Relaxed structures: Cd2ZnSe3

Hydrostatic pressure was applied to Cd2ZnSe3. The atoms and the lattice relaxed at each pressure.

Cd2ZnSe3 (I-4m2), relaxed in r2SCAN (VASP):
{"group": "I-4m2", "cell": {"a": 4.209, "c": 18.101}, "sites": [["Cd", "4e", 0, 0, 0.1616], ["Se", "2c", 0, 0.5, 0.25], ["Se", "4f", 0, 0.5, 0.5729], ["Zn", "2b", 0, 0, 0.5]]}

Cd2ZnSe3 (I-4m2), relaxed in vdW-DF3-opt1 (Quantum ESPRESSO):
{"group": "I-4m2", "cell": {"a": 4.168, "c": 17.936}, "sites": [["Cd", "4e", 0, 0, 0.1618], ["Se", "2c", 0, 0.5, 0.25], ["Se", "4f", 0, 0.5, 0.5731], ["Zn", "2b", 0, 0, 0.5]]}

Cd2ZnSe3 (I-4m2), at 1.5 GPa, relaxed in r2SCAN (VASP):
{"group": "I-4m2", "cell": {"a": 4.171, "c": 17.976}, "sites": [["Cd", "4e", 0, 0, 0.1616], ["Se", "2c", 0, 0.5, 0.25], ["Se", "4f", 0, 0.5, 0.5728], ["Zn", "2b", 0, 0, 0.5]]}

Cd2ZnSe3 (I-4m2), at 1.5 GPa, relaxed in PBEsol (VASP):
{"group": "I-4m2", "cell": {"a": 4.145, "c": 17.828}, "sites": [["Cd", "4e", 0, 0, 0.1617], ["Se", "2c", 0, 0.5, 0.25], ["Se", "4f", 0, 0.5, 0.5731], ["Zn", "2b", 0, 0, 0.5]]}

Cd2ZnSe3 (I-4m2), at 1.5 GPa, relaxed in vdW-DF3-opt1 (Quantum ESPRESSO):
{"group": "I-4m2", "cell": {"a": 4.131, "c": 17.809}, "sites": [["Cd", "4e", 0, 0, 0.1617], ["Se", "2c", 0, 0.5, 0.25], ["Se", "4f", 0, 0.5, 0.573], ["Zn", "2b", 0, 0, 0.5]]}

Cd2ZnSe3 (I-4m2), at 3 GPa, relaxed in r2SCAN (VASP):
{"group": "I-4m2", "cell": {"a": 4.136, "c": 17.868}, "sites": [["Cd", "4e", 0, 0, 0.1615], ["Se", "2c", 0, 0.5, 0.25], ["Se", "4f", 0, 0.5, 0.5727], ["Zn", "2b", 0, 0, 0.5]]}

Cd2ZnSe3 (I-4m2), at 3 GPa, relaxed in PBEsol (VASP):
{"group": "I-4m2", "cell": {"a": 4.112, "c": 17.713}, "sites": [["Cd", "4e", 0, 0, 0.1617], ["Se", "2c", 0, 0.5, 0.25], ["Se", "4f", 0, 0.5, 0.573], ["Zn", "2b", 0, 0, 0.5]]}

Cd2ZnSe3 (I-4m2), at 3 GPa, relaxed in vdW-DF3-opt1 (Quantum ESPRESSO):
{"group": "I-4m2", "cell": {"a": 4.098, "c": 17.697}, "sites": [["Cd", "4e", 0, 0, 0.1616], ["Se", "2c", 0, 0.5, 0.25], ["Se", "4f", 0, 0.5, 0.5729], ["Zn", "2b", 0, 0, 0.5]]}

Cd2ZnSe3 (I-4m2), at 6 GPa, relaxed in r2SCAN (VASP):
{"group": "I-4m2", "cell": {"a": 4.076, "c": 17.676}, "sites": [["Cd", "4e", 0, 0, 0.1615], ["Se", "2c", 0, 0.5, 0.25], ["Se", "4f", 0, 0.5, 0.5725], ["Zn", "2b", 0, 0, 0.5]]}

Cd2ZnSe3 (I-4m2), at 6 GPa, relaxed in PBEsol (VASP):
{"group": "I-4m2", "cell": {"a": 4.052, "c": 17.532}, "sites": [["Cd", "4e", 0, 0, 0.1616], ["Se", "2c", 0, 0.5, 0.25], ["Se", "4f", 0, 0.5, 0.5728], ["Zn", "2b", 0, 0, 0.5]]}

Cd2ZnSe3 (I-4m2), at 6 GPa, relaxed in vdW-DF3-opt1 (Quantum ESPRESSO):
{"group": "I-4m2", "cell": {"a": 4.038, "c": 17.52}, "sites": [["Cd", "4e", 0, 0, 0.1615], ["Se", "2c", 0, 0.5, 0.25], ["Se", "4f", 0, 0.5, 0.5727], ["Zn", "2b", 0, 0, 0.5]]}
